Relaxed structures: BeSe

Hydrostatic pressure was applied to BeSe. The atoms and the lattice relaxed at each pressure.

BeSe (F-43m), at 3 GPa, relaxed in PBEsol (GPAW):
{"group": "F-43m", "cell": {"a": 5.081}, "sites": [["Be", "4a", 0, 0, 0], ["Se", "4c", 0.25, 0.25, 0.25]]}

BeSe (F-43m), at 3 GPa, relaxed in PBE (VASP):
{"group": "F-43m", "cell": {"a": 5.118}, "sites": [["Be", "4a", 0, 0, 0], ["Se", "4c", 0.25, 0.25, 0.25]]}

BeSe (F-43m), at 6 GPa, relaxed in PBEsol (GPAW):
{"group": "F-43m", "cell": {"a": 5.028}, "sites": [["Be", "4a", 0, 0, 0], ["Se", "4c", 0.25, 0.25, 0.25]]}

BeSe (F-43m), at 6 GPa, relaxed in PBE (VASP):
{"group": "F-43m", "cell": {"a": 5.062}, "sites": [["Be", "4a", 0, 0, 0], ["Se", "4c", 0.25, 0.25, 0.25]]}

BeSe (F-43m), at 12 GPa, relaxed in PBEsol (GPAW):
{"group": "F-43m", "cell": {"a": 4.94}, "sites": [["Be", "4a", 0, 0, 0], ["Se", "4c", 0.25, 0.25, 0.25]]}

BeSe (F-43m), at 12 GPa, relaxed in PBE (VASP):
{"group": "F-43m", "cell": {"a": 4.97}, "sites": [["Be", "4a", 0, 0, 0], ["Se", "4c", 0.25, 0.25, 0.25]]}
